In2GaBiS6 (P-6m2)

This crystal was modelled from In2GaAlS6 (P-6m2; itself made from InGaO3 by substitution) by replacing Al by Bi.

How was it computed?
The geometry is from PBEsol (VASP, 450 eV cutoff) under symmetry constraints. Single-point runs followed with rSCAN (VASP). Values from the machine-learned potential PET-OMat-S follow a separate relaxation.

Computing times, on virtual CPUs of a shared server
Method | k-points | Work | Runs | Total CPU time
PBEsol (VASP) | 10×10×2 | 4 cells of 10 atoms, relaxed | 37 | 68 min
rSCAN (VASP) | 10×10×2 | 4 cells of 10 atoms, fixed geometry | 5 | 2.1 h
PET-OMat-S | n/a | 4 cells of 10 atoms, relaxed, with phonons and elastic constants | 104 | 0.5 min
This crystal was computed as one of a series. A total includes any relaxation, mostly from another method's geometry, and further runs for band edges, spin states, other properties or references, whose cells and meshes can differ.

A machine-learned potential finds that this structure, once disturbed, distorts and gains at least 201 meV per atom. The density of states is a broadened average over interpolated bands, and can be 20% or more from the value at the Fermi level itself. Spin-orbit coupling is left out of the properties listed below, though the crystal holds Bi. The formation energy's elemental references include the S8 molecule.

Where are the atoms?
The crystal is hexagonal (P-6m2). Its primitive cell in extended XYZ format, in Å:
10
Lattice="4.2545 0 0 -2.1272 3.6845 0 0 0 15.3488" pbc="T T T"
Bi 0 2.456 0
S 0 2.456 2.833
S 2.127 1.228 10.089
S 2.127 1.228 5.26
S 0 2.456 12.515
S 0 0 0
S 0 0 7.674
Ga 2.127 1.228 7.674
In 0 0 4.066
In 0 0 11.282

What is known of its stability?
At 0 K, PET-OMat-S finds it unstable against strain.

What does the calculation predict?
Property | PBEsol | PET-OMat-S | rSCAN
Band gap (eV) | 0.00 | n/a | 0.11
Formation energy (eV/atom) | −0.301 | −0.269 | n/a
Volume per atom (Å³) | 24.06 | 25.12 | n/a
Density of states at E_F (states/eV per atom) | 0.02 | n/a | n/a

It has no band gap in PBEsol.